Crystal record: CsAl5S8 (C2/m)

CsAl5S8 was built from CsIn5S8 (C2/m) by replacing In by Al.

We optimised the atoms and lattice with plane-wave r2SCAN in VASP, keeping the symmetry. We then ran the hybrid HSE06 (VASP) on the result. For comparison we relaxed it with PBEsol (Quantum ESPRESSO) and the machine-learned potential MACE-MPA-0.

Computing times, on virtual CPUs of a shared Intel Xeon server
Method | k-points | One run
r2SCAN (VASP) | 7×3×7 | not given
r2SCAN (GPAW) | 7×3×7 | 9.8 min on 8 CPUs
PBEsol (Quantum ESPRESSO) | 7×3×7 | not given
HSE06 (VASP) | 4×2×4 | not given
MACE-MPA-0 | n/a | under 1 s on 1 CPU
One run is the wall time to compute the 14-atom cell from scratch, at fixed geometry with those k-points, plus any analysis of its bands, orbitals and charges, which differs between methods. Semilocal runs correct the energies, forces and stresses of HSE06 (VASP) for a coarse k-mesh, and a single run's time leaves them out.

The formation energy's elemental references include the S8 molecule. The HSE06 k-mesh is coarse, which can put its gap about 0.05 eV off.

Band gap (eV): r2SCAN gives 2.52, HSE06 gives 2.96, PBEsol gives 1.96
Formation energy (eV/atom): r2SCAN gives −1.307, PBEsol gives −1.185, MACE-MPA-0 gives −1.103
Volume per atom (Å³): r2SCAN gives 19.38, PBEsol gives 19.01, MACE-MPA-0 gives 19.93
Harmonic-mean electron mass (m_e): r2SCAN gives 0.600
Harmonic-mean hole mass (m_e): r2SCAN gives 0.67

In r2SCAN the gap is indirect; the valence edge is mainly S p.

At 0 K, MACE-MPA-0 finds it unstable against strain.

data_CsAl5S8
_symmetry_space_group_name_H-M 'C2/m'
_symmetry_Int_Tables_number 12
_cell_length_a 17.886
_cell_length_b 3.552
_cell_length_c 8.825
_cell_angle_alpha 90
_cell_angle_beta 104.5
_cell_angle_gamma 90
loop_
_atom_site_label
_atom_site_fract_x
_atom_site_fract_y
_atom_site_fract_z
S1 0.0788 0 0.6479
S2 0.2605 0 0.3453
S3 0.3303 0 0.0153
S4 0.5849 0 0.3296
Al1 0 0.5 0.5
Al2 0.1552 0 0.4638
Al3 0.7939 0 0.1563
Cs1 0 0 0

Al has 6 S at 2.32 to 2.64 Å.